SnGe5C2 (Pmm2)

SnGe5C2 was derived from SnSi5C2 (Pmm2; itself made from Si by substitution) by replacing Si by Ge.

Structure relaxed by r2SCAN in the program VASP. Relaxed separately: PBEsol (VASP) and the machine-learned potential PET-OMat-S.

Computing times, on virtual CPUs of a shared Intel Xeon server
Method | k-points | One run
r2SCAN (VASP) | 15×5×8 | not given
r2SCAN (GPAW) | 15×5×8 | 2.2 min on 8 CPUs
PBEsol (VASP) | 15×5×8 | not given
HSE06 (VASP) | 12×4×6 | not given
PET-OMat-S | n/a | under 1 s on 1 CPU
One run is the wall time to compute the 8-atom cell from scratch, at fixed geometry with those k-points, plus any analysis of its bands, orbitals and charges, which differs between methods. HSE06 (VASP) takes its exact exchange from every second k-point along each axis.

A machine-learned potential finds that this structure, once disturbed, distorts and gains at least 88 meV per atom. The formation energy's elemental references include diamond-cubic C. The density of states is a broadened average over interpolated bands, and can be 20% or more from the value at the Fermi level itself.

{"space_group": "Pmm2 (No. 25)", "abc_angstrom": [2.735, 8.902, 5.595], "angles": [90, 90, 90], "sites": [["C", "1a", 0, 0, 0.5569], ["C", "1c", 0.5, 0, 0.6972], ["Ge", "2g", 0, 0.1913, 0.3368], ["Ge", "1b", 0, 0.5, 0.3646], ["Ge", "2h", 0.5, 0.1839, 0.9253], ["Sn", "1d", 0.5, 0.5, 0.8571]]}

Method | Formation energy (eV/atom) | Volume per atom (Å³) | Density of states within 0.4 eV of E_F (states/eV per atom)
r2SCAN | 0.574 | 17.03 | 0.25
PBEsol | 0.453 | 16.78 | 0.27
PET-OMat-S | 0.488 | 17.55 | n/a

It has no band gap in r2SCAN. It has none in HSE06 either. With 20×6×10 k-points in place of 15×5×8, r2SCAN gives a density of states within 0.4 eV of E_F of 0.27 states/eV per atom.

At 0 K, PET-OMat-S finds it unstable, with imaginary vibration at the zone centre (down to 38i cm⁻¹). In r2SCAN it is unstable against its elements.